Relaxed structures: MgZn3O4

In MgZn3O4, one Zn atom in 12 (site 2 of 3) was replaced by Al or Ga. All runs used one cell of 32 atoms, in which the atoms and the lattice relaxed.

Al substituting for Zn (site 2 of 3) in MgZn3O4 (Pm), 1 in 12, relaxed in PBEsol:
32
Lattice="-5.1892 0 -5.6104 5.1871 0 -5.6084 5.1881 -6.4928 0.001" pbc="T T T"
O 3.223 -4.87 -10.301
Zn 2.605 -3.261 -9.33
O 0.796 0 -9.344
O 3.137 0 -7.63
Zn -0.008 -3.253 -7.478
O 3.2 -3.247 -7.459
Zn 5.18 -3.24 -7.477
O -1.97 0 -7.48
Zn -0.009 0 -7.48
Mg 2.6 -4.877 -6.55
Mg 7.778 -4.871 -6.558
Mg -2.588 -1.616 -6.551
Mg 2.59 -1.622 -6.559
O 0.616 -4.886 -6.546
O 5.798 -4.871 -6.54
O 0.61 -1.622 -6.541
Zn 0.009 -4.869 -4.671
Zn 5.195 -4.869 -4.669
Zn 0.007 -1.624 -4.67
O 3.224 -1.623 -4.691
Zn 5.197 -1.624 -4.67
O 3.149 -5.013 -4.605
O -2.039 -1.479 -4.606
O 0.62 -3.245 -3.744
Zn 2.606 -3.232 -3.721
O 5.808 -3.248 -3.743
Al -2.585 0 -3.736
O 0.612 0 -3.744
Zn 2.598 0 -3.734
Zn 0.006 0 -1.88
O 3.201 -3.246 -1.849
O 0.617 -1.607 -0.936

Ga substituting for Zn (site 2 of 3) in MgZn3O4 (Pm), 1 in 12, relaxed in PBEsol:
32
Lattice="-5.2028 0 -5.6205 5.2035 0 -5.6211 5.2031 -6.5113 -0.0003" pbc="T T T"
O 3.227 -4.885 -10.317
O 0.721 0 -9.365
Zn 2.612 -3.277 -9.347
O 3.18 0 -7.576
Zn -0.009 -3.259 -7.495
O 3.214 -3.253 -7.479
Zn 5.194 -3.253 -7.495
O -1.985 0 -7.49
Zn -0.02 0 -7.479
O 0.622 -4.891 -6.559
Mg 2.605 -4.884 -6.578
O 5.82 -4.884 -6.559
Mg 7.801 -4.876 -6.565
Mg -2.598 -1.627 -6.577
O 0.617 -1.627 -6.559
Mg 2.598 -1.636 -6.565
Zn -0.003 -4.87 -4.687
Zn 5.228 -4.881 -4.68
Zn 0.025 -1.63 -4.68
O 3.227 -1.626 -4.696
Zn 5.2 -1.642 -4.688
O 3.19 -4.962 -4.648
O -2.013 -1.549 -4.648
O 0.626 -3.256 -3.749
O 5.829 -3.255 -3.749
Zn 2.611 -3.234 -3.727
Ga -2.591 0 -3.746
O 0.616 0 -3.749
Zn 2.609 0 -3.742
O 3.214 -3.258 -1.858
Zn 0.02 0 -1.875
O 0.621 -1.621 -0.939
